Relaxed structures: CaCdAsBr

Films of CaCdAsBr with (11-20) faces were cut to different thicknesses. Each has the bulk's composition, and bare surfaces. Indices refer to the conventional cell of the ordered crystal (P-6m2). The in-plane lattice was held at the bulk's, and all atoms relaxed.

The (11-20) surface of CaCdAsBr (P-6m2), 4.8 Å film, relaxed in PBEsol (GPAW):
8
Lattice="6.0456 0 0 0 8.2701 0 0 0 15.3893" pbc="T T F"
As 3.398 6.851 6.19
Br 0.375 3.841 6.375
Ca 0.375 6.648 6.528
Cd 3.398 4.714 7.614
Cd 3.398 0.579 7.776
Ca 0.375 2.513 8.862
Br 0.375 7.976 9.014
As 3.398 2.716 9.199

The (11-20) surface of CaCdAsBr (P-6m2), 7.2 Å film, relaxed in PBEsol (GPAW):
12
Lattice="6.0456 0 0 0 8.2701 0 0 0 17.7786" pbc="T T F"
Br 0.375 3.952 6.258
Ca 0.375 6.741 6.399
As 3.398 7.03 6.381
Cd 3.398 4.644 7.288
As 3.398 2.637 8.889
Ca 0.375 2.81 8.889
Cd 3.398 7.783 8.889
Br 0.375 8.197 8.889
Cd 3.398 4.644 10.491
Ca 0.375 6.741 11.38
As 3.398 7.03 11.397
Br 0.375 3.952 11.521

The (11-20) surface of CaCdAsBr (P-6m2), 9.6 Å film, relaxed in PBEsol (GPAW):
16
Lattice="6.0456 0 0 0 8.2701 0 0 0 20.168" pbc="T T F"
Br 0.375 3.893 6.155
Ca 0.375 6.675 6.385
As 3.398 6.985 6.395
Cd 3.398 4.73 7.556
Ca 0.375 2.767 8.724
Cd 3.398 8.17 8.747
Br 0.375 8.189 8.848
As 3.398 2.698 9.092
As 3.398 6.833 11.076
Br 0.375 4.054 11.32
Cd 3.398 4.035 11.421
Ca 0.375 6.902 11.444
Cd 3.398 0.595 12.612
Ca 0.375 2.54 13.783
As 3.398 2.85 13.773
Br 0.375 8.028 14.013
